GeY2O4 (I4/mmm)

This crystal was derived from MgLa2O4 (I4/mmm) by replacing La by Y, then replacing Mg by Ge.

We optimised the atoms and lattice with plane-wave r2SCAN in VASP, keeping the symmetry. For comparison we relaxed it with the machine-learned potential MACE-MPA-0.

Computing times, on virtual CPUs of a shared Intel Xeon server
Method | k-points | One run
r2SCAN (VASP) | 11×11×11 | 2.5 min on 6 CPUs
LAK (VASP) | 11×11×11 | 11 min on 1 CPU
MACE-MPA-0 | n/a | under 1 s on 1 CPU
One run is the wall time to compute the 7-atom cell from scratch, at fixed geometry with those k-points, plus any analysis of its bands, orbitals and charges, which differs between methods.

A machine-learned potential finds that this structure, once disturbed, distorts and gains at least 539 meV per atom. The density of states is a broadened average over interpolated bands, and can be 20% or more from the value at the Fermi level itself.

The crystal is tetragonal (I4/mmm). Its primitive cell in extended XYZ format, in Å:
7
Lattice="0 -3.8988 0 -3.8988 0 0 1.9494 -1.9494 -6.0812" pbc="T T T"
O 0 -1.949 0
O -1.949 0 0
O 0 -3.899 -2.187
O -1.949 -1.949 -3.894
Ge 0 0 0
Y 0 -3.899 -4.29
Y -1.949 -1.949 -1.791

Property | r2SCAN | MACE-MPA-0
Formation energy (eV/atom) | −2.429 | n/a
Volume per atom (Å³) | 13.21 | 13.38
Density of states at E_F (states/eV per atom) | 0.26 | n/a

It has no band gap in r2SCAN.

At 0 K, MACE-MPA-0 finds it unstable, with imaginary vibration at the zone centre (down to 151i cm⁻¹).